Orthorhombic SrZrGa2Pb2 from first principles

SrZrGa2Pb2 was modelled from CaZrGa2Pb2 (Amm2; itself made from TbSnGe by substitution) by replacing Ca by Sr.

Method
Structure relaxed by PBE in the program VASP. Relaxed separately: the machine-learned potential PET-OMat-S.

Computing times, on virtual CPUs of a shared server
Method | k-points | One run
PBE (VASP) | 9×9×9 | 4.7 min on 2 CPUs
PET-OMat-S | n/a | under 1 s on 1 CPU
One run is the wall time to compute the 6-atom cell from scratch, at fixed geometry with those k-points, plus any analysis of its bands, orbitals and charges, which differs between methods.

The density of states is a broadened average over interpolated bands, and can be 20% or more from the value at the Fermi level itself.

Structure
The crystal is orthorhombic (Amm2). Its primitive cell in extended XYZ format, in Å:
6
Lattice="-4.357 0 0 0 4.3949 0 0 -2.1975 -8.5767" pbc="T T T"
Sr -2.178 0 -1.621
Ga 0 2.197 -0.32
Ga -2.178 0 -7.377
Zr 0 2.197 -7.072
Pb 0 0 -4.469
Pb -2.178 2.197 -4.871

Properties
Method | Formation energy (eV/atom) | Volume per atom (Å³) | Bulk modulus (GPa) | Density of states at E_F (states/eV per atom)
PBE | −0.242 | 27.37 | n/a | 0.53
PET-OMat-S | −0.237 | 27.28 | 40 | n/a

It has no band gap in PBE, and the states at the Fermi level are mainly Zr d and Pb p.

Stability
At 0 K, PET-OMat-S finds a vibration that is very soft or unstable.